Relaxed structures: Ca3Al4Sn2

In Ca3Al4Sn2, one Sn atom in 6 was replaced by Mg, Ga or As. All runs used one cell of 27 atoms, in which the atoms and the lattice relaxed.

Ca3Al4Sn2 (P31m), relaxed in r2SCAN (our DFT code):
{"group": "P31m", "cell": {"a": 7.304, "c": 4.631}, "sites": [["Al", "1a", 0, 0, 0.0003], ["Al", "3c", 0, 0.2254, 0.5003], ["Ca", "3c", 0, 0.5828, 0.9998], ["Sn", "2b", "1/3", "2/3", 0.4997]]}

Ca3Al4Sn2 (P31m), relaxed in PBEsol (our DFT code):
{"group": "P31m", "cell": {"a": 7.246, "c": 4.595}, "sites": [["Al", "1a", 0, 0, 0.9998], ["Al", "3c", 0, 0.7726, 0.4999], ["Ca", "3c", 0, 0.4171, 0.0001], ["Sn", "2b", "1/3", "2/3", 0.5002]]}

Ca3Al4Sn2 (P31m), relaxed in r2SCAN+SOC (our DFT code):
{"group": "P31m", "cell": {"a": 7.304, "c": 4.628}, "sites": [["Al", "1a", 0, 0, 0.0002], ["Al", "3c", 0, 0.2254, 0.5002], ["Ca", "3c", 0, 0.5829, 0.9999], ["Sn", "2b", "1/3", "2/3", 0.4998]]}

Ca3Al4Sn2 (P31m), relaxed in OFR2 (VASP):
{"group": "P31m", "cell": {"a": 7.255, "c": 4.598}, "sites": [["Al", "1a", 0, 0, 0.0001], ["Al", "3c", 0, 0.226, 0.5005], ["Ca", "3c", 0, 0.5827, 0.9998], ["Sn", "2b", "1/3", "2/3", 0.4995]]}

Ca3Al4Sn2 (P31m), relaxed in HSE06 (our DFT code):
{"group": "P31m", "cell": {"a": 7.308, "c": 4.656}, "sites": [["Al", "1a", 0, 0, 0.9997], ["Al", "3c", 0, 0.7732, 0.4995], ["Ca", "3c", 0, 0.4181, 0.0002], ["Sn", "2b", "1/3", "2/3", 0.5005]]}

Mg substituting for Sn in Ca3Al4Sn2 (P31m), 1 in 6, relaxed in r2SCAN (our DFT code):
{"group": "R3", "cell": {"a": 12.687, "c": 13.881}, "sites": [["Al", "9b", 0.0015, 0.6669, 0.3334], ["Al", "9b", 0.0699, 0.8123, 0.8334], ["Al", "9b", 0.0755, 0.5906, 0.8329], ["Al", "9b", 0.0762, 0.8204, 0.4995], ["Ca", "9b", 0.1906, 0.4716, 0.3353], ["Ca", "9b", 0.1925, 0.4696, 0.9988], ["Ca", "9b", 0.1935, 0.0546, 0.9996], ["Mg", "3a", 0, 0, 0.4999], ["Sn", "3a", 0, 0, 0.1682], ["Sn", "3a", 0, 0, 0.8323], ["Sn", "9b", 0.0002, 0.3342, 0.8336]]}

Mg substituting for Sn in Ca3Al4Sn2 (P31m), 1 in 6, relaxed in PBEsol (our DFT code):
{"group": "R3", "cell": {"a": 12.615, "c": 13.706}, "sites": [["Al", "9b", 0.0002, 0.6681, 0.3333], ["Al", "9b", 0.0716, 0.8151, 0.5], ["Al", "9b", 0.0765, 0.8199, 0.8332], ["Al", "9b", 0.077, 0.5892, 0.8328], ["Ca", "9b", 0.1909, 0.4707, 0.0013], ["Ca", "9b", 0.1926, 0.4686, 0.666], ["Ca", "9b", 0.1934, 0.0552, 0.6663], ["Mg", "3a", 0, 0, 0.1664], ["Sn", "3a", 0, 0, 0.4982], ["Sn", "3a", 0, 0, 0.8357], ["Sn", "9b", 0.0008, 0.3339, 0.5003]]}

Mg substituting for Sn in Ca3Al4Sn2 (P31m), 1 in 6, relaxed in r2SCAN+SOC (our DFT code):
{"group": "R3", "cell": {"a": 12.692, "c": 13.863}, "sites": [["Al", "9b", 0.0014, 0.6668, 0.3334], ["Al", "9b", 0.0699, 0.8125, 0.8334], ["Al", "9b", 0.0756, 0.5905, 0.833], ["Al", "9b", 0.0763, 0.8205, 0.4995], ["Ca", "9b", 0.1906, 0.4714, 0.3354], ["Ca", "9b", 0.1926, 0.4695, 0.9988], ["Ca", "9b", 0.1936, 0.0546, 0.9995], ["Mg", "3a", 0, 0, 0.4999], ["Sn", "3a", 0, 0, 0.1682], ["Sn", "3a", 0, 0, 0.8322], ["Sn", "9b", 0.0002, 0.3343, 0.8336]]}

Mg substituting for Sn in Ca3Al4Sn2 (P31m), 1 in 6, relaxed in OFR2 (VASP):
{"group": "R3", "cell": {"a": 12.6, "c": 13.787}, "sites": [["Al", "9b", 0.0016, 0.6671, 0.3334], ["Al", "9b", 0.0704, 0.8131, 0.8338], ["Al", "9b", 0.0758, 0.5902, 0.8326], ["Al", "9b", 0.0761, 0.8213, 0.4994], ["Ca", "9b", 0.1906, 0.472, 0.3353], ["Ca", "9b", 0.1925, 0.4698, 0.9988], ["Ca", "9b", 0.1936, 0.0547, 0.9996], ["Mg", "3a", 0, 0, 0.4997], ["Sn", "3a", 0, 0, 0.168], ["Sn", "3a", 0, 0, 0.8326], ["Sn", "9b", 0.0003, 0.333, 0.167]]}

Mg substituting for Sn in Ca3Al4Sn2 (P31m), 1 in 6, relaxed in HSE06 (our DFT code):
{"group": "R3", "cell": {"a": 12.69, "c": 13.97}, "sites": [["Al", "9b", 0.0014, 0.6669, 0.3334], ["Al", "9b", 0.0694, 0.8126, 0.8332], ["Al", "9b", 0.0764, 0.8197, 0.1662], ["Al", "9b", 0.077, 0.8212, 0.4997], ["Ca", "9b", 0.19, 0.4719, 0.3352], ["Ca", "9b", 0.1922, 0.4702, 0.9992], ["Ca", "9b", 0.193, 0.0538, 0.9994], ["Mg", "3a", 0, 0, 0.5001], ["Sn", "3a", 0, 0, 0.168], ["Sn", "3a", 0, 0, 0.8323], ["Sn", "9b", 0, 0.3322, 0.167]]}

Ga substituting for Sn in Ca3Al4Sn2 (P31m), 1 in 6, relaxed in r2SCAN (our DFT code):
{"group": "R3", "cell": {"a": 12.555, "c": 13.901}, "sites": [["Al", "9b", 0.0005, 0.6647, 0.6666], ["Al", "9b", 0.0708, 0.824, 0.1667], ["Al", "9b", 0.0712, 0.8133, 0.5002], ["Al", "9b", 0.0746, 0.5898, 0.4995], ["Ca", "9b", 0.1896, 0.0503, 0.3303], ["Ca", "9b", 0.1903, 0.0512, 0.0031], ["Ca", "9b", 0.1941, 0.4723, 0.3334], ["Ga", "3a", 0, 0, 0.1668], ["Sn", "3a", 0, 0, 0.5002], ["Sn", "3a", 0, 0, 0.8336], ["Sn", "9b", 0.001, 0.3356, 0.1668]]}

Ga substituting for Sn in Ca3Al4Sn2 (P31m), 1 in 6, relaxed in PBEsol (our DFT code):
{"group": "R3", "cell": {"a": 12.457, "c": 13.795}, "sites": [["Al", "9b", 0.0005, 0.6643, 0.9999], ["Al", "9b", 0.0711, 0.8251, 0.5], ["Al", "9b", 0.0719, 0.8147, 0.8337], ["Al", "9b", 0.0751, 0.5891, 0.8327], ["Ca", "9b", 0.1896, 0.0503, 0.6636], ["Ca", "9b", 0.1906, 0.0513, 0.3363], ["Ca", "9b", 0.1943, 0.4722, 0.6669], ["Ga", "3a", 0, 0, 0.4999], ["Sn", "3a", 0, 0, 0.167], ["Sn", "3a", 0, 0, 0.8336], ["Sn", "9b", 0.0011, 0.3317, 0.8334]]}

Ga substituting for Sn in Ca3Al4Sn2 (P31m), 1 in 6, relaxed in r2SCAN+SOC (our DFT code):
{"group": "R3", "cell": {"a": 12.555, "c": 13.893}, "sites": [["Al", "9b", 0.0005, 0.6646, 0.6666], ["Al", "9b", 0.0708, 0.8241, 0.1666], ["Al", "9b", 0.0713, 0.8133, 0.5003], ["Al", "9b", 0.0746, 0.5898, 0.4996], ["Ca", "9b", 0.1896, 0.0503, 0.3303], ["Ca", "9b", 0.1904, 0.0513, 0.003], ["Ca", "9b", 0.1941, 0.4723, 0.3334], ["Ga", "3a", 0, 0, 0.1667], ["Sn", "3a", 0, 0, 0.5002], ["Sn", "3a", 0, 0, 0.8335], ["Sn", "9b", 0.0011, 0.3356, 0.1667]]}

Ga substituting for Sn in Ca3Al4Sn2 (P31m), 1 in 6, relaxed in OFR2 (VASP):
{"group": "R3", "cell": {"a": 12.473, "c": 13.803}, "sites": [["Al", "9b", 0.0006, 0.6648, 0.9999], ["Al", "9b", 0.0711, 0.8246, 0.5002], ["Al", "9b", 0.0716, 0.8139, 0.8336], ["Al", "9b", 0.0745, 0.5892, 0.8327], ["Ca", "9b", 0.1897, 0.0505, 0.6636], ["Ca", "9b", 0.1903, 0.0512, 0.3364], ["Ca", "9b", 0.1941, 0.4723, 0.6667], ["Ga", "3a", 0, 0, 0.5002], ["Sn", "3a", 0, 0, 0.1668], ["Sn", "3a", 0, 0, 0.8335], ["Sn", "9b", 0.0012, 0.3321, 0.8334]]}

Ga substituting for Sn in Ca3Al4Sn2 (P31m), 1 in 6, relaxed in HSE06 (our DFT code):
{"group": "R3", "cell": {"a": 12.569, "c": 13.977}, "sites": [["Al", "9b", 0.0004, 0.665, 0.6665], ["Al", "9b", 0.0714, 0.814, 0.5001], ["Al", "9b", 0.0717, 0.8248, 0.1667], ["Al", "9b", 0.0753, 0.5897, 0.4996], ["Ca", "9b", 0.1896, 0.05, 0.3306], ["Ca", "9b", 0.1902, 0.0508, 0.0029], ["Ca", "9b", 0.1935, 0.4728, 0.3334], ["Ga", "3a", 0, 0, 0.1667], ["Sn", "3a", 0, 0, 0.5002], ["Sn", "3a", 0, 0, 0.8335], ["Sn", "9b", 0.0009, 0.3354, 0.1668]]}

As substituting for Sn in Ca3Al4Sn2 (P31m), 1 in 6, relaxed in r2SCAN (our DFT code):
{"group": "R3", "cell": {"a": 12.624, "c": 13.712}, "sites": [["Al", "9b", 0.0003, 0.6659, 0.6667], ["Al", "9b", 0.0714, 0.591, 0.8337], ["Al", "9b", 0.075, 0.5907, 0.4996], ["Al", "9b", 0.0757, 0.819, 0.5003], ["As", "3a", 0, 0, 0.1662], ["Ca", "9b", 0.1915, 0.0548, 0.3258], ["Ca", "9b", 0.1918, 0.0551, 0.0074], ["Ca", "9b", 0.1942, 0.0574, 0.6667], ["Sn", "3a", 0, 0, 0.4976], ["Sn", "3a", 0, 0, 0.8359], ["Sn", "9b", 0.0006, 0.3377, 0.1667]]}

As substituting for Sn in Ca3Al4Sn2 (P31m), 1 in 6, relaxed in PBEsol (our DFT code):
{"group": "R3", "cell": {"a": 12.514, "c": 13.622}, "sites": [["Al", "9b", 0.0004, 0.6655, 0.6667], ["Al", "9b", 0.0754, 0.8175, 0.167], ["Al", "9b", 0.0754, 0.5897, 0.4995], ["Al", "9b", 0.0755, 0.8192, 0.5004], ["As", "3a", 0, 0, 0.1662], ["Ca", "9b", 0.1916, 0.0547, 0.3268], ["Ca", "9b", 0.1919, 0.0551, 0.0064], ["Ca", "9b", 0.1946, 0.0578, 0.6667], ["Sn", "3a", 0, 0, 0.498], ["Sn", "3a", 0, 0, 0.8354], ["Sn", "9b", 0.0007, 0.3372, 0.1666]]}

As substituting for Sn in Ca3Al4Sn2 (P31m), 1 in 6, relaxed in r2SCAN+SOC (our DFT code):
{"group": "R3", "cell": {"a": 12.632, "c": 13.697}, "sites": [["Al", "9b", 0.0005, 0.6662, 0.6667], ["Al", "9b", 0.0712, 0.5909, 0.8337], ["Al", "9b", 0.0751, 0.5907, 0.4997], ["Al", "9b", 0.0759, 0.8192, 0.5001], ["As", "3a", 0, 0, 0.1663], ["Ca", "9b", 0.1916, 0.055, 0.3259], ["Ca", "9b", 0.1917, 0.0549, 0.0074], ["Ca", "9b", 0.1941, 0.0572, 0.6667], ["Sn", "3a", 0, 0, 0.4976], ["Sn", "3a", 0, 0, 0.8359], ["Sn", "9b", 0.0006, 0.3376, 0.1666]]}

As substituting for Sn in Ca3Al4Sn2 (P31m), 1 in 6, relaxed in OFR2 (VASP):
{"group": "R3", "cell": {"a": 12.544, "c": 13.614}, "sites": [["Al", "9b", 0.0005, 0.6659, 0], ["Al", "9b", 0.0726, 0.5908, 0.1671], ["Al", "9b", 0.0751, 0.5903, 0.8327], ["Al", "9b", 0.0755, 0.8194, 0.8332], ["As", "3a", 0, 0, 0.4997], ["Ca", "9b", 0.1916, 0.0549, 0.6596], ["Ca", "9b", 0.1917, 0.0548, 0.3404], ["Ca", "9b", 0.1943, 0.0574, 0.0001], ["Sn", "3a", 0, 0, 0.1692], ["Sn", "3a", 0, 0, 0.8312], ["Sn", "9b", 0.0005, 0.3374, 0.5001]]}

As substituting for Sn in Ca3Al4Sn2 (P31m), 1 in 6, relaxed in HSE06 (our DFT code):
{"group": "R3", "cell": {"a": 12.635, "c": 13.783}, "sites": [["Al", "9b", 0.001, 0.6686, 0.0001], ["Al", "9b", 0.0729, 0.5915, 0.8342], ["Al", "9b", 0.0751, 0.5897, 0.499], ["Al", "9b", 0.0757, 0.8197, 0.5003], ["As", "3a", 0, 0, 0.1662], ["Ca", "9b", 0.1914, 0.0537, 0.0073], ["Ca", "9b", 0.1915, 0.0543, 0.3259], ["Ca", "9b", 0.1944, 0.0578, 0.6667], ["Sn", "3a", 0, 0, 0.4978], ["Sn", "3a", 0, 0, 0.8358], ["Sn", "9b", 0.0008, 0.3381, 0.1667]]}
